Pb3Nb2SnO9 (P4mm)

Pb3Nb2SnO9 was built from Pb3Ti2SnO9 (P4mm; itself made from PbTiO3 by substitution) by replacing Ti by Nb.

PBEsol: plane-wave DFT (VASP), gave the structure

Computing times, on virtual CPUs of a shared server
Method | k-points | One run
PBEsol (VASP) | 8×8×3 | 3.1 min on 4 CPUs
One run is the wall time to compute the 15-atom cell from scratch, at fixed geometry with those k-points, plus any analysis of its bands, orbitals and charges, which differs between methods.

A machine-learned potential finds that this structure, once disturbed, distorts and gains at least 50 meV per atom. The density of states is a broadened average over interpolated bands, and can be 20% or more from the value at the Fermi level itself.

The crystal is tetragonal (P4mm). Its primitive cell in POSCAR format:
Pb3Nb2SnO9
1.0
3.9905 0 0
0 3.9905 0
0 0 13.5532
O Nb Sn Pb
9 2 1 3
Direct
0 0.5 0.1549
0.5 0 0.1549
0.5 0.5 0.3714
0 0.5 0.5175
0.5 0 0.5175
0.5 0.5 0.668
0 0.5 0.8135
0.5 0 0.8135
0.5 0.5 0.9726
0.5 0.5 0.5273
0.5 0.5 0.8414
0.5 0.5 0.2118
0 0 0.0502
0 0 0.3805
0 0 0.6952

Property | PBEsol
Formation energy (eV/atom) | −1.890
Volume per atom (Å³) | 14.39
Density of states within 0.4 eV of E_F (states/eV per atom) | 0.22

It has no band gap in PBEsol, and the states at the Fermi level are mainly O p and Nb d. The machine-learned potential SevenNet-0 has no result, as it relaxes the parent to another structure.